Relaxed structures: Ga2AsBi

Films of Ga2AsBi with (11-20) faces were cut to different thicknesses. Each has the bulk's composition, and bare surfaces. Indices refer to the conventional cell of the ordered crystal (R3m). The in-plane lattice was held at the bulk's, and all atoms relaxed.

The (11-20) surface of Ga2AsBi (R3m), 4.2 Å film, relaxed in PBEsol (GPAW):
8
Lattice="7.3952 -0.0004 0 -2.4338 6.934 0 0 0 15.1212" pbc="T T F"
Bi 1.45 6.799 6.021
As -1.011 3.33 6.43
Ga 6.034 1.032 7.259
Ga 0.993 4.44 7.311
Ga 2.21 0.973 7.81
Ga 4.817 4.499 7.862
As -2.228 6.797 8.691
Bi 2.667 3.332 9.1

The (11-20) surface of Ga2AsBi (R3m), 6.4 Å film, relaxed in PBEsol (GPAW):
12
Lattice="7.3952 -0.0004 0 -2.4338 6.934 0 0 0 17.2425" pbc="T T F"
Bi 3.651 0.085 6.105
As 6.164 3.45 6.4
Ga 0.968 4.431 6.879
Ga 6.053 1.051 7.015
Ga 2.616 0.558 8.621
Bi 2.698 3.317 8.621
Ga 5.325 4.229 8.621
As -2.255 6.797 8.621
Ga 6.053 1.051 10.227
Ga 0.968 4.431 10.364
As 6.164 3.45 10.843
Bi 3.651 0.085 11.138

The (11-20) surface of Ga2AsBi (R3m), 8.5 Å film, relaxed in PBEsol (GPAW):
16
Lattice="7.3952 -0.0004 0 -2.4338 6.934 0 0 0 19.3637" pbc="T T F"
Bi 3.698 0.044 5.942
As 6.156 3.458 6.498
Ga 0.933 4.502 7.002
Ga 5.97 1.057 7.114
Ga 2.488 0.688 8.316
Ga 5.203 4.304 8.627
As -2.295 6.845 8.653
Bi 2.608 3.37 8.775
Bi 1.391 6.837 10.589
Ga 6.419 0.838 10.737
As -1.078 3.378 10.711
Ga 1.271 4.155 11.047
Ga 4.753 4.524 12.249
Ga 2.149 1.035 12.361
As 4.939 6.925 12.866
Bi 2.481 3.511 13.421
